Relaxed structures: CaLaPd5As2

One point defect at a time was put into CaLaPd5As2: Pd vacancy (12-fold site); As-on-Pd antisite (12-fold site); As interstitial. The perfect cell has 36 atoms. Its lattice was held, and the atoms relaxed.

CaLaPd5As2 (P4/mmm), relaxed in r2SCAN+D3(BJ):
{"group": "P4/mmm", "cell": {"a": 4.304, "c": 8.788}, "sites": [["As", "2h", 0.5, 0.5, 0.3565], ["Ca", "1a", 0, 0, 0], ["La", "1b", 0, 0, 0.5], ["Pd", "1c", 0.5, 0.5, 0], ["Pd", "4i", 0, 0.5, 0.2206]]}

A neutral Pd vacancy (12-fold site) in CaLaPd5As2 (P4/mmm), 36-atom cell, relaxed in r2SCAN:
{"group": "Imm2", "cell": {"a": 8.673, "b": 8.673, "c": 17.689}, "sites": [["As", "4d", 0, 0.2136, 0.4017], ["As", "4d", 0, 0.2461, 0.0757], ["As", "4d", 0, 0.2537, 0.9311], ["As", "4d", 0, 0.2562, 0.5722], ["Ca", "4c", 0.2364, 0, 0.2595], ["Ca", "4c", 0.2487, 0, 0.7464], ["La", "4c", 0.2411, 0, 0.498], ["La", "4c", 0.2414, 0.5, 0.5015], ["Pd", "2a", 0, 0, 0.1444], ["Pd", "2a", 0, 0, 0.6357], ["Pd", "2a", 0, 0, 0.8624], ["Pd", "2b", 0, 0.5, 0.1348], ["Pd", "2b", 0, 0.5, 0.3667], ["Pd", "2b", 0, 0.5, 0.6483], ["Pd", "2b", 0, 0.5, 0.8606], ["Pd", "4d", 0, 0.247, 0.7501], ["Pd", "4d", 0, 0.2586, 0.2531], ["Pd", "8e", 0.2405, 0.2339, 0.8609], ["Pd", "8e", 0.2493, 0.2559, 0.6411]]}

A neutral Pd vacancy (12-fold site) in CaLaPd5As2 (P4/mmm), 36-atom cell, relaxed in PBEsol:
{"group": "Imm2", "cell": {"a": 8.573, "b": 8.573, "c": 17.584}, "sites": [["As", "4d", 0, 0.2183, 0.4119], ["As", "4d", 0, 0.2463, 0.074], ["As", "4d", 0, 0.2538, 0.93], ["As", "4d", 0, 0.2558, 0.5695], ["Ca", "4c", 0.2349, 0, 0.2594], ["Ca", "4c", 0.2484, 0, 0.7462], ["La", "4c", 0.2441, 0.5, 0.5011], ["La", "4c", 0.245, 0, 0.4985], ["Pd", "2a", 0, 0, 0.1436], ["Pd", "2a", 0, 0, 0.6351], ["Pd", "2a", 0, 0, 0.8617], ["Pd", "2b", 0, 0.5, 0.1353], ["Pd", "2b", 0, 0.5, 0.3655], ["Pd", "2b", 0, 0.5, 0.6467], ["Pd", "2b", 0, 0.5, 0.8594], ["Pd", "4d", 0, 0.2482, 0.7503], ["Pd", "4d", 0, 0.2601, 0.2524], ["Pd", "8e", 0.2443, 0.2342, 0.8609], ["Pd", "8e", 0.2487, 0.2561, 0.6406]]}

A neutral Pd vacancy (12-fold site) in CaLaPd5As2 (P4/mmm), 36-atom cell, relaxed in r2SCAN+D3(BJ):
{"group": "Imm2", "cell": {"a": 8.609, "b": 8.609, "c": 17.576}, "sites": [["As", "4d", 0, 0.2196, 0.4117], ["As", "4d", 0, 0.2466, 0.0734], ["As", "4d", 0, 0.2534, 0.9302], ["As", "4d", 0, 0.2558, 0.5702], ["Ca", "4c", 0.2346, 0, 0.2593], ["Ca", "4c", 0.2488, 0, 0.7462], ["La", "4c", 0.2434, 0.5, 0.501], ["La", "4c", 0.2439, 0, 0.4983], ["Pd", "2a", 0, 0, 0.1436], ["Pd", "2a", 0, 0, 0.6356], ["Pd", "2a", 0, 0, 0.8614], ["Pd", "2b", 0, 0.5, 0.1354], ["Pd", "2b", 0, 0.5, 0.3652], ["Pd", "2b", 0, 0.5, 0.6474], ["Pd", "2b", 0, 0.5, 0.8592], ["Pd", "4d", 0, 0.2479, 0.7501], ["Pd", "4d", 0, 0.2591, 0.2527], ["Pd", "8e", 0.244, 0.2357, 0.8604], ["Pd", "8e", 0.2494, 0.256, 0.6409]]}

A neutral As-on-Pd antisite (12-fold site) in CaLaPd5As2 (P4/mmm), 36-atom cell, relaxed in r2SCAN:
36
Lattice="0 8.6727 0 -8.6727 0 0 4.3363 4.3363 8.8447" pbc="T T T"
Pd -2.236 2.171 0.079
Ca -0.094 4.385 0.052
Pd -6.589 6.508 0.101
Ca -0.094 8.631 0.052
As 0.76 2.171 1.719
Pd -4.296 2.171 2
Pd -6.402 4.192 1.993
Pd -2.367 4.454 1.987
Pd -4.353 6.508 1.95
Pd -0.25 6.508 1.965
Pd -2.367 8.562 1.987
Pd -6.402 8.823 1.993
As -1.863 2.171 2.634
As -6.646 6.508 2.739
As -2.231 6.508 3.391
As -6.262 2.171 3.669
La -0.005 4.261 4.36
La -0.005 8.755 4.36
La -4.311 4.39 4.494
La -4.311 8.626 4.494
As 2.207 6.508 5.422
As -2.298 10.844 5.452
As -2.183 6.508 6.054
As 2.032 10.844 6.297
Pd 0.119 6.508 6.755
Pd -2.26 4.219 6.902
Pd 2.169 4.499 6.909
Pd 2.169 8.517 6.909
Pd -2.26 8.797 6.902
Pd -0.286 10.844 6.904
Pd -4.45 6.508 6.976
Pd -4.31 10.844 6.976
Pd -2.052 6.508 8.662
Ca -0.037 4.353 8.783
Ca -0.037 8.662 8.783
Pd 2.045 10.844 8.82

A neutral As-on-Pd antisite (12-fold site) in CaLaPd5As2 (P4/mmm), 36-atom cell, relaxed in PBEsol:
36
Lattice="0 8.5729 0 -8.5729 0 0 4.2864 4.2864 8.7919" pbc="T T T"
Ca -0.082 4.341 0.035
Ca -0.082 8.525 0.035
Pd -2.188 2.146 0.084
Pd -6.504 6.433 0.091
As 0.659 2.146 1.729
Pd -4.302 6.433 1.938
Pd -0.198 6.433 1.948
Pd -4.257 2.146 1.974
Pd -6.363 4.159 1.981
Pd -2.318 4.395 1.962
Pd -2.318 8.471 1.962
Pd -6.363 8.707 1.981
As -1.882 2.146 2.718
As -6.543 6.433 2.827
As -2.187 6.433 3.342
As -6.181 2.146 3.594
La -0.005 4.217 4.348
La -0.005 8.649 4.348
La -4.26 4.34 4.456
La -4.26 8.525 4.456
As 2.177 6.433 5.427
As -2.263 10.719 5.431
As -2.16 6.433 5.948
As 2.02 10.719 6.157
Pd 0.1 6.433 6.749
Pd -2.22 4.187 6.857
Pd 2.136 4.428 6.874
Pd -4.383 6.433 6.922
Pd 2.136 8.437 6.874
Pd -2.22 8.679 6.857
Pd -4.265 10.719 6.914
Pd -0.256 10.719 6.869
Pd -2.058 6.433 8.642
Ca -0.043 4.304 8.744
Ca -0.043 8.562 8.744
Pd 2.028 10.719 8.752

A neutral As-on-Pd antisite (12-fold site) in CaLaPd5As2 (P4/mmm), 36-atom cell, relaxed in r2SCAN+D3(BJ):
36
Lattice="0 8.6087 0 -8.6087 0 0 4.3044 4.3044 8.7879" pbc="T T T"
Ca -0.089 4.356 0.04
Ca -0.089 8.563 0.04
Pd -2.208 2.155 0.088
Pd -6.532 6.46 0.097
As 0.696 2.155 1.71
Pd -4.317 6.46 1.936
Pd -0.212 6.46 1.943
Pd -4.274 2.155 1.979
Pd -6.38 4.173 1.973
Pd -2.337 4.417 1.965
Pd -2.337 8.503 1.965
Pd -6.38 8.747 1.973
As -1.87 2.155 2.684
As -6.576 6.46 2.79
As -2.194 6.46 3.361
As -6.222 2.155 3.62
La -0.005 4.23 4.337
La -0.005 8.69 4.337
La -4.28 4.355 4.458
La -4.28 8.565 4.458
As 2.184 6.46 5.398
As -2.272 10.764 5.418
As -2.171 6.46 5.967
As 2.031 10.764 6.196
Pd 0.104 6.46 6.735
Pd -2.231 4.198 6.859
Pd 2.143 4.457 6.872
Pd -4.411 6.46 6.927
Pd 2.143 8.463 6.872
Pd -2.231 8.722 6.859
Pd -4.275 10.764 6.926
Pd -0.262 10.764 6.868
Pd -2.051 6.46 8.621
Ca -0.041 4.323 8.737
Ca -0.041 8.597 8.737
Pd 2.034 10.764 8.753

A neutral As interstitial in CaLaPd5As2 (P4/mmm), 36-atom cell, relaxed in r2SCAN:
37
Lattice="0 8.6727 0 -8.6727 0 0 4.3363 4.3363 8.8447" pbc="T T T"
Ca -4.299 4.336 0.016
Ca -7.595 4.336 0.773
Pd -0.156 1.988 1.798
Pd -0.156 6.685 1.798
Pd -6.539 8.673 1.837
Pd -2.274 8.673 1.933
Pd -4.323 2.043 1.981
Pd -2.086 4.336 2.034
Pd -4.323 6.63 1.981
Pd -5.641 4.336 2.559
As -6.661 2.166 2.944
As -6.661 6.507 2.944
As -2.193 2.179 3.22
As -2.193 6.494 3.22
La -0.087 8.673 4.239
La 0.069 4.336 4.359
La -4.383 8.673 4.371
La -4.172 4.336 4.779
As 2.282 6.439 5.588
As 2.282 10.907 5.588
As -2.309 6.553 5.898
As -2.309 10.792 5.898
Pd 1.806 8.673 6.451
Pd -1.792 4.336 6.715
Pd 0.038 6.518 6.777
Pd 0.038 10.827 6.777
Pd 2.027 4.336 6.864
Pd -1.996 8.673 6.959
Pd -4.404 7.03 7.159
Pd -4.404 10.315 7.159
Ca -4.308 4.336 8.563
As 2.941 8.673 8.556
Pd -2.041 6.354 8.745
Pd -2.041 10.992 8.745
Ca 0.007 4.336 8.826
Pd 2.07 6.376 8.841
Pd 2.07 10.969 8.841

A neutral As interstitial in CaLaPd5As2 (P4/mmm), 36-atom cell, relaxed in PBEsol:
37
Lattice="0 8.5729 0 -8.5729 0 0 4.2864 4.2864 8.7919" pbc="T T T"
Ca -4.254 4.286 0.005
Ca -7.399 4.286 0.786
Pd -0.169 2.001 1.721
Pd -0.169 6.572 1.721
Pd -6.45 8.573 1.821
Pd -2.228 8.573 1.881
Pd -4.267 2.003 1.968
Pd -4.267 6.57 1.968
Pd -2.271 4.286 2.103
Pd -5.509 4.286 2.601
As -6.607 2.143 2.928
As -6.607 6.43 2.928
As -2.142 2.117 3.211
As -2.142 6.456 3.211
La -0.044 8.573 4.214
La 0.062 4.286 4.282
La -4.327 8.573 4.346
La -4.136 4.286 4.816
As 2.268 6.391 5.568
As 2.268 10.755 5.568
As -2.303 6.477 5.842
As -2.303 10.669 5.842
Pd 1.854 8.573 6.544
Pd -1.743 4.286 6.654
Pd 0.028 6.462 6.712
Pd 0.028 10.683 6.712
Pd 1.933 4.286 6.769
Pd -1.951 8.573 6.893
Pd -4.346 6.993 7.146
Pd -4.346 10.153 7.146
Ca -4.278 4.286 8.48
Pd -2.023 6.265 8.675
Pd 2.015 6.31 8.728
As 2.968 8.573 8.67
Pd 2.015 10.836 8.728
Pd -2.023 10.881 8.675
Ca 0.001 4.286 8.769

A neutral As interstitial in CaLaPd5As2 (P4/mmm), 36-atom cell, relaxed in r2SCAN+D3(BJ):
37
Lattice="0 8.6087 0 -8.6087 0 0 4.3044 4.3044 8.7879" pbc="T T T"
Ca -4.265 4.304 0.009
Ca -7.503 4.304 0.779
Pd -0.16 1.989 1.761
Pd -0.16 6.62 1.761
Pd -6.486 8.609 1.828
Pd -2.249 8.609 1.905
Pd -4.288 2.022 1.962
Pd -2.147 4.304 2.049
Pd -4.288 6.587 1.962
Pd -5.573 4.304 2.548
As -6.621 2.153 2.937
As -6.621 6.456 2.937
As -2.17 2.151 3.213
As -2.17 6.458 3.213
La -0.072 8.609 4.214
La 0.059 4.304 4.32
La -4.351 8.609 4.344
La -4.15 4.304 4.768
As 2.265 6.401 5.544
As 2.265 10.817 5.544
As -2.291 6.509 5.83
As -2.291 10.709 5.83
Pd 1.815 8.609 6.451
Pd -1.793 4.304 6.679
Pd 0.033 6.473 6.732
Pd 0.033 10.744 6.732
Pd 2.001 4.304 6.806
Pd -1.975 8.609 6.912
Pd -4.361 6.977 7.124
Pd -4.361 10.24 7.124
Ca -4.28 4.304 8.502
As 2.946 8.609 8.553
Pd -2.026 6.305 8.694
Pd -2.026 10.913 8.694
Ca 0.003 4.304 8.764
Pd 2.043 6.327 8.761
Pd 2.043 10.891 8.761
